Relaxed structures: CdZnSe2

In CdZnSe2, every Cd atom was replaced by Sn or Pb. Each began in the structure of CdZnSe2, and the atoms and the lattice relaxed within its symmetry.

CdZnSe2 (Cm), relaxed in HSE06 (our DFT code):
{"group": "Cm", "cell": {"a": 13.857, "b": 4.169, "c": 7.283, "beta": 99.74}, "sites": [["Cd", "2a", 0.2437, 0, 0.7357], ["Cd", "2a", 0.4996, 0.5, 0.9994], ["Se", "2a", 0.1739, 0.5, 0.5326], ["Se", "2a", 0.1938, 0, 0.0718], ["Se", "2a", 0.4298, 0.5, 0.3175], ["Se", "2a", 0.4375, 0, 0.7899], ["Zn", "2a", 0.2484, 0.5, 0.2465], ["Zn", "2a", 0.4928, 0, 0.4855]]}

CdZnSe2 (Cm), relaxed in PBEsol (our DFT code):
{"group": "Cm", "cell": {"a": 13.701, "b": 4.119, "c": 7.207, "beta": 99.69}, "sites": [["Cd", "2a", 0.2437, 0, 0.7357], ["Cd", "2a", 0.4998, 0.5, 0.0002], ["Se", "2a", 0.1734, 0.5, 0.5314], ["Se", "2a", 0.1943, 0, 0.0725], ["Se", "2a", 0.4296, 0.5, 0.3183], ["Se", "2a", 0.4377, 0, 0.7892], ["Zn", "2a", 0.2484, 0.5, 0.2466], ["Zn", "2a", 0.4926, 0, 0.485]]}

CdZnSe2 (Cm), relaxed in BEEF-vdW (VASP):
{"group": "Cm", "cell": {"a": 14.062, "b": 4.23, "c": 7.401, "beta": 99.67}, "sites": [["Cd", "2a", 0.2437, 0, 0.7354], ["Cd", "2a", 0.4998, 0.5, 0.0002], ["Se", "2a", 0.1733, 0.5, 0.5311], ["Se", "2a", 0.1944, 0, 0.0727], ["Se", "2a", 0.4294, 0.5, 0.3186], ["Se", "2a", 0.4379, 0, 0.7891], ["Zn", "2a", 0.2484, 0.5, 0.2465], ["Zn", "2a", 0.4926, 0, 0.4852]]}

CdZnSe2 (Cm), relaxed in WC (SIESTA):
{"group": "Cm", "cell": {"a": 13.788, "b": 4.153, "c": 7.237, "beta": 99.78}, "sites": [["Cd", "2a", 0.0001, 0, 0.0023], ["Cd", "2a", 0.2438, 0, 0.7327], ["Se", "2a", 0.1736, 0.5, 0.5305], ["Se", "2a", 0.1942, 0, 0.0694], ["Se", "2a", 0.4297, 0.5, 0.3196], ["Se", "2a", 0.4375, 0, 0.793], ["Zn", "2a", 0.2482, 0.5, 0.2439], ["Zn", "2a", 0.4923, 0, 0.4877]]}

SnZnSe2 (Cm), unstable to distortion according to a learned potential, relaxed in PBEsol (our DFT code):
{"group": "Cm", "cell": {"a": 12.937, "b": 4.019, "c": 8.704, "beta": 107.43}, "sites": [["Se", "2a", 0.1755, 0, 0.1043], ["Se", "2a", 0.1932, 0.5, 0.5244], ["Se", "2a", 0.4303, 0.5, 0.3283], ["Se", "2a", 0.4722, 0, 0.7549], ["Sn", "2a", 0.2548, 0, 0.7475], ["Sn", "2a", 0.4634, 0.5, 0.9763], ["Zn", "2a", 0.2348, 0.5, 0.2647], ["Zn", "2a", 0.4953, 0, 0.4785]]}

SnZnSe2 (Cm), unstable to distortion according to a learned potential, relaxed in r2SCAN (our DFT code):
{"group": "Cm", "cell": {"a": 13.169, "b": 4.042, "c": 8.9, "beta": 108.04}, "sites": [["Se", "2a", 0.1768, 0, 0.1078], ["Se", "2a", 0.191, 0.5, 0.5204], ["Se", "2a", 0.4293, 0.5, 0.3366], ["Se", "2a", 0.4695, 0, 0.7545], ["Sn", "2a", 0.254, 0, 0.7369], ["Sn", "2a", 0.4688, 0.5, 0.9754], ["Zn", "2a", 0.2362, 0.5, 0.266], ["Zn", "2a", 0.494, 0, 0.4813]]}

SnZnSe2 (Cm), unstable to distortion according to a learned potential, relaxed in BEEF-vdW (VASP):
{"group": "Cm", "cell": {"a": 13.508, "b": 4.132, "c": 9.013, "beta": 107.68}, "sites": [["Se", "2a", 0.1798, 0, 0.104], ["Se", "2a", 0.1889, 0.5, 0.5196], ["Se", "2a", 0.4292, 0.5, 0.3365], ["Se", "2a", 0.4667, 0, 0.7563], ["Sn", "2a", 0.2526, 0, 0.7355], ["Sn", "2a", 0.4723, 0.5, 0.9806], ["Zn", "2a", 0.2374, 0.5, 0.2646], ["Zn", "2a", 0.4925, 0, 0.4819]]}

SnZnSe2 (Cm), unstable to distortion according to a learned potential, relaxed in WC (SIESTA):
{"group": "Cm", "cell": {"a": 12.625, "b": 4.058, "c": 8.811, "beta": 105.55}, "sites": [["Se", "2a", 0.1788, 0, 0.0995], ["Se", "2a", 0.1967, 0.5, 0.5242], ["Se", "2a", 0.4358, 0.5, 0.3264], ["Se", "2a", 0.4746, 0, 0.7608], ["Sn", "2a", 0.246, 0, 0.7459], ["Sn", "2a", 0.4597, 0.5, 0.981], ["Zn", "2a", 0.2349, 0.5, 0.2602], ["Zn", "2a", 0.493, 0, 0.4808]]}

PbZnSe2 (Cm), unstable to distortion according to a learned potential, relaxed in HSE06 (our DFT code):
{"group": "Cm", "cell": {"a": 13.33, "b": 4.153, "c": 8.791, "beta": 103.99}, "sites": [["Pb", "2a", 0.2393, 0, 0.7295], ["Pb", "2a", 0.4796, 0.5, 0.995], ["Se", "2a", 0.1822, 0.5, 0.5091], ["Se", "2a", 0.1924, 0, 0.1029], ["Se", "2a", 0.4315, 0.5, 0.3426], ["Se", "2a", 0.4604, 0, 0.7572], ["Zn", "2a", 0.2434, 0.5, 0.2598], ["Zn", "2a", 0.4906, 0, 0.4828]]}

PbZnSe2 (Cm), unstable to distortion according to a learned potential, relaxed in PBEsol (our DFT code):
{"group": "Cm", "cell": {"a": 12.843, "b": 4.094, "c": 8.732, "beta": 102.72}, "sites": [["Pb", "2a", 0.2348, 0, 0.7335], ["Pb", "2a", 0.4738, 0.5, 0.9955], ["Se", "2a", 0.1852, 0.5, 0.5093], ["Se", "2a", 0.1943, 0, 0.1014], ["Se", "2a", 0.4347, 0.5, 0.3404], ["Se", "2a", 0.4633, 0, 0.7577], ["Zn", "2a", 0.2426, 0.5, 0.2576], ["Zn", "2a", 0.4908, 0, 0.4834]]}

PbZnSe2 (Cm), unstable to distortion according to a learned potential, relaxed in r2SCAN (our DFT code):
{"group": "Cm", "cell": {"a": 13.113, "b": 4.122, "c": 8.807, "beta": 103.49}, "sites": [["Pb", "2a", 0.2376, 0, 0.7304], ["Pb", "2a", 0.4765, 0.5, 0.9946], ["Se", "2a", 0.1834, 0.5, 0.5082], ["Se", "2a", 0.1928, 0, 0.1043], ["Se", "2a", 0.4326, 0.5, 0.3425], ["Se", "2a", 0.4628, 0, 0.7563], ["Zn", "2a", 0.243, 0.5, 0.2596], ["Zn", "2a", 0.4908, 0, 0.4828]]}

PbZnSe2 (Cm), unstable to distortion according to a learned potential, relaxed in BEEF-vdW (VASP):
{"group": "Cm", "cell": {"a": 13.566, "b": 4.226, "c": 8.854, "beta": 102.82}, "sites": [["Pb", "2a", 0.2361, 0, 0.7286], ["Pb", "2a", 0.4833, 0.5, 0.0001], ["Se", "2a", 0.1795, 0.5, 0.5061], ["Se", "2a", 0.1975, 0, 0.0999], ["Se", "2a", 0.4313, 0.5, 0.3437], ["Se", "2a", 0.4571, 0, 0.7591], ["Zn", "2a", 0.2449, 0.5, 0.2577], ["Zn", "2a", 0.4897, 0, 0.4836]]}

PbZnSe2 (Cm), unstable to distortion according to a learned potential, relaxed in r2SCAN+SOC (our DFT code):
{"group": "Cm", "cell": {"a": 13.163, "b": 4.111, "c": 8.841, "beta": 104.37}, "sites": [["Pb", "2a", 0.241, 0, 0.7306], ["Pb", "2a", 0.476, 0.5, 0.9922], ["Se", "2a", 0.1835, 0.5, 0.5092], ["Se", "2a", 0.1905, 0, 0.1058], ["Se", "2a", 0.4316, 0.5, 0.3422], ["Se", "2a", 0.4644, 0, 0.7552], ["Zn", "2a", 0.2419, 0.5, 0.2611], ["Zn", "2a", 0.4907, 0, 0.4825]]}

PbZnSe2 (Cm), unstable to distortion according to a learned potential, relaxed in WC (SIESTA):
{"group": "Cm", "cell": {"a": 12.467, "b": 4.14, "c": 8.862, "beta": 100.54}, "sites": [["Pb", "2a", 0.2216, 0, 0.7319], ["Pb", "2a", 0.4705, 0.5, 0.9993], ["Se", "2a", 0.1897, 0.5, 0.51], ["Se", "2a", 0.2008, 0, 0.0962], ["Se", "2a", 0.4423, 0.5, 0.3395], ["Se", "2a", 0.4613, 0, 0.7625], ["Zn", "2a", 0.2449, 0.5, 0.2536], ["Zn", "2a", 0.4883, 0, 0.4859]]}

PbZnSe2 (Cm), held on the lattice of CdZnSe2, relaxed in HSE06 (our DFT code):
{"group": "Cm", "cell": {"a": 13.857, "b": 4.169, "c": 7.283, "beta": 99.74}, "sites": [["Pb", "2a", 0.0243, 0, 0.1106], ["Pb", "2a", 0.2591, 0, 0.6323], ["Se", "2a", 0.1338, 0.5, 0.424], ["Se", "2a", 0.2148, 0, 0.0092], ["Se", "2a", 0.3888, 0.5, 0.4312], ["Se", "2a", 0.4638, 0, 0.8576], ["Zn", "2a", 0.2521, 0.5, 0.1784], ["Zn", "2a", 0.4827, 0, 0.5357]]}

PbZnSe2 (Cm), held on the lattice of CdZnSe2, relaxed in PBEsol (our DFT code):
{"group": "Cm", "cell": {"a": 13.701, "b": 4.119, "c": 7.207, "beta": 99.69}, "sites": [["Pb", "2a", 0.0234, 0, 0.1181], ["Pb", "2a", 0.2597, 0, 0.6302], ["Se", "2a", 0.1331, 0.5, 0.4176], ["Se", "2a", 0.2139, 0, 0.0069], ["Se", "2a", 0.3886, 0.5, 0.4341], ["Se", "2a", 0.4624, 0, 0.8588], ["Zn", "2a", 0.2543, 0.5, 0.1748], ["Zn", "2a", 0.4841, 0, 0.5384]]}

PbZnSe2 (Cm), held on the lattice of CdZnSe2, relaxed in r2SCAN (our DFT code):
{"group": "Cm", "cell": {"a": 13.796, "b": 4.146, "c": 7.265, "beta": 99.66}, "sites": [["Pb", "2a", 0.0233, 0, 0.1105], ["Pb", "2a", 0.2586, 0, 0.6343], ["Se", "2a", 0.1331, 0.5, 0.4227], ["Se", "2a", 0.2161, 0, 0.012], ["Se", "2a", 0.389, 0.5, 0.4308], ["Se", "2a", 0.4652, 0, 0.8548], ["Zn", "2a", 0.2521, 0.5, 0.1805], ["Zn", "2a", 0.4821, 0, 0.5333]]}

PbZnSe2 (Cm), held on the lattice of CdZnSe2, relaxed in BEEF-vdW (VASP):
{"group": "Cm", "cell": {"a": 14.062, "b": 4.23, "c": 7.4, "beta": 99.67}, "sites": [["Pb", "2a", 0.0236, 0, 0.1128], ["Pb", "2a", 0.2571, 0, 0.6296], ["Se", "2a", 0.1327, 0.5, 0.422], ["Se", "2a", 0.2142, 0, 0.0083], ["Se", "2a", 0.3888, 0.5, 0.4325], ["Se", "2a", 0.4607, 0, 0.8589], ["Zn", "2a", 0.2576, 0.5, 0.1727], ["Zn", "2a", 0.4847, 0, 0.5421]]}

PbZnSe2 (Cm), held on the lattice of CdZnSe2, relaxed in WC (SIESTA):
{"group": "Cm", "cell": {"a": 13.786, "b": 4.153, "c": 7.237, "beta": 99.78}, "sites": [["Pb", "2a", 0.0224, 0, 0.123], ["Pb", "2a", 0.2596, 0, 0.6274], ["Se", "2a", 0.1338, 0.5, 0.4137], ["Se", "2a", 0.2108, 0, 0.0013], ["Se", "2a", 0.39, 0.5, 0.4356], ["Se", "2a", 0.4593, 0, 0.864], ["Zn", "2a", 0.2566, 0.5, 0.1689], ["Zn", "2a", 0.487, 0, 0.5452]]}
